Relaxed structures: RbCdF3

In RbCdF3, every Rb atom was replaced by Na, K or Cs. Each began in the structure of RbCdF3, and the atoms and the lattice relaxed within its symmetry.

RbCdF3 (Pm-3m), relaxed in HSE06 (VASP):
{"group": "Pm-3m", "cell": {"a": 4.457}, "sites": [["Cd", "1b", 0.5, 0.5, 0.5], ["F", "3c", 0, 0.5, 0.5], ["Rb", "1a", 0, 0, 0]]}

RbCdF3 (Pm-3m), relaxed in PBEsol+D3(BJ) (GPAW):
{"group": "Pm-3m", "cell": {"a": 4.373}, "sites": [["Cd", "1b", 0.5, 0.5, 0.5], ["F", "3c", 0, 0.5, 0.5], ["Rb", "1a", 0, 0, 0]]}

RbCdF3 (Pm-3m), relaxed in MS-B86bl (VASP):
{"group": "Pm-3m", "cell": {"a": 4.524}, "sites": [["Cd", "1b", 0.5, 0.5, 0.5], ["F", "3c", 0, 0.5, 0.5], ["Rb", "1a", 0, 0, 0]]}

RbCdF3 (Pm-3m), relaxed in r2SCAN+rVV10 (VASP):
{"group": "Pm-3m", "cell": {"a": 4.407}, "sites": [["Cd", "1b", 0.5, 0.5, 0.5], ["F", "3c", 0, 0.5, 0.5], ["Rb", "1a", 0, 0, 0]]}

NaCdF3 (Pm-3m), unstable to distortion according to a learned potential, relaxed in PBEsol (VASP):
{"group": "Pm-3m", "cell": {"a": 4.367}, "sites": [["Cd", "1b", 0.5, 0.5, 0.5], ["F", "3c", 0, 0.5, 0.5], ["Na", "1a", 0, 0, 0]]}

NaCdF3 (Pm-3m), unstable to distortion according to a learned potential, relaxed in r2SCAN (VASP):
{"group": "Pm-3m", "cell": {"a": 4.369}, "sites": [["Cd", "1b", 0.5, 0.5, 0.5], ["F", "3c", 0, 0.5, 0.5], ["Na", "1a", 0, 0, 0]]}

NaCdF3 (Pm-3m), unstable to distortion according to a learned potential, relaxed in PBEsol+D3(BJ) (GPAW):
{"group": "Pm-3m", "cell": {"a": 4.325}, "sites": [["Cd", "1b", 0.5, 0.5, 0.5], ["F", "3c", 0, 0.5, 0.5], ["Na", "1a", 0, 0, 0]]}

NaCdF3 (Pm-3m), unstable to distortion according to a learned potential, relaxed in MS-B86bl (VASP):
{"group": "Pm-3m", "cell": {"a": 4.446}, "sites": [["Cd", "1b", 0.5, 0.5, 0.5], ["F", "3c", 0, 0.5, 0.5], ["Na", "1a", 0, 0, 0]]}

NaCdF3 (Pm-3m), unstable to distortion according to a learned potential, relaxed in r2SCAN+rVV10 (VASP):
{"group": "Pm-3m", "cell": {"a": 4.355}, "sites": [["Cd", "1b", 0.5, 0.5, 0.5], ["F", "3c", 0, 0.5, 0.5], ["Na", "1a", 0, 0, 0]]}

KCdF3 (Pm-3m), unstable to distortion according to a learned potential, relaxed in HSE06 (VASP):
{"group": "Pm-3m", "cell": {"a": 4.428}, "sites": [["Cd", "1b", 0.5, 0.5, 0.5], ["F", "3c", 0, 0.5, 0.5], ["K", "1a", 0, 0, 0]]}

KCdF3 (Pm-3m), unstable to distortion according to a learned potential, relaxed in PBEsol+D3(BJ) (GPAW):
{"group": "Pm-3m", "cell": {"a": 4.35}, "sites": [["Cd", "1b", 0.5, 0.5, 0.5], ["F", "3c", 0, 0.5, 0.5], ["K", "1a", 0, 0, 0]]}

KCdF3 (Pm-3m), unstable to distortion according to a learned potential, relaxed in MS-B86bl (VASP):
{"group": "Pm-3m", "cell": {"a": 4.49}, "sites": [["Cd", "1b", 0.5, 0.5, 0.5], ["F", "3c", 0, 0.5, 0.5], ["K", "1a", 0, 0, 0]]}

KCdF3 (Pm-3m), unstable to distortion according to a learned potential, relaxed in r2SCAN+rVV10 (VASP):
{"group": "Pm-3m", "cell": {"a": 4.38}, "sites": [["Cd", "1b", 0.5, 0.5, 0.5], ["F", "3c", 0, 0.5, 0.5], ["K", "1a", 0, 0, 0]]}

CsCdF3 (Pm-3m), relaxed in HSE06 (VASP):
{"group": "Pm-3m", "cell": {"a": 4.517}, "sites": [["Cd", "1b", 0.5, 0.5, 0.5], ["Cs", "1a", 0, 0, 0], ["F", "3c", 0, 0.5, 0.5]]}

CsCdF3 (Pm-3m), relaxed in PBEsol+D3(BJ) (GPAW):
{"group": "Pm-3m", "cell": {"a": 4.424}, "sites": [["Cd", "1b", 0.5, 0.5, 0.5], ["Cs", "1a", 0, 0, 0], ["F", "3c", 0, 0.5, 0.5]]}

CsCdF3 (Pm-3m), relaxed in MS-B86bl (VASP):
{"group": "Pm-3m", "cell": {"a": 4.584}, "sites": [["Cd", "1b", 0.5, 0.5, 0.5], ["Cs", "1a", 0, 0, 0], ["F", "3c", 0, 0.5, 0.5]]}

CsCdF3 (Pm-3m), relaxed in r2SCAN+rVV10 (VASP):
{"group": "Pm-3m", "cell": {"a": 4.463}, "sites": [["Cd", "1b", 0.5, 0.5, 0.5], ["Cs", "1a", 0, 0, 0], ["F", "3c", 0, 0.5, 0.5]]}

KCdF3 (Pm-3m), held on the lattice of RbCdF3, relaxed in HSE06 (VASP):
{"group": "Pm-3m", "cell": {"a": 4.457}, "sites": [["Cd", "1b", 0.5, 0.5, 0.5], ["F", "3c", 0, 0.5, 0.5], ["K", "1a", 0, 0, 0]]}

KCdF3 (Pm-3m), held on the lattice of RbCdF3, relaxed in PBEsol (VASP):
{"group": "Pm-3m", "cell": {"a": 4.422}, "sites": [["Cd", "1b", 0.5, 0.5, 0.5], ["F", "3c", 0, 0.5, 0.5], ["K", "1a", 0, 0, 0]]}

KCdF3 (Pm-3m), held on the lattice of RbCdF3, relaxed in r2SCAN (VASP):
{"group": "Pm-3m", "cell": {"a": 4.428}, "sites": [["Cd", "1b", 0.5, 0.5, 0.5], ["F", "3c", 0, 0.5, 0.5], ["K", "1a", 0, 0, 0]]}

KCdF3 (Pm-3m), held on the lattice of RbCdF3, relaxed in PBEsol+D3(BJ) (GPAW):
{"group": "Pm-3m", "cell": {"a": 4.373}, "sites": [["Cd", "1b", 0.5, 0.5, 0.5], ["F", "3c", 0, 0.5, 0.5], ["K", "1a", 0, 0, 0]]}

KCdF3 (Pm-3m), held on the lattice of RbCdF3, relaxed in MS-B86bl (VASP):
{"group": "Pm-3m", "cell": {"a": 4.524}, "sites": [["Cd", "1b", 0.5, 0.5, 0.5], ["F", "3c", 0, 0.5, 0.5], ["K", "1a", 0, 0, 0]]}

KCdF3 (Pm-3m), held on the lattice of RbCdF3, relaxed in r2SCAN+rVV10 (VASP):
{"group": "Pm-3m", "cell": {"a": 4.407}, "sites": [["Cd", "1b", 0.5, 0.5, 0.5], ["F", "3c", 0, 0.5, 0.5], ["K", "1a", 0, 0, 0]]}
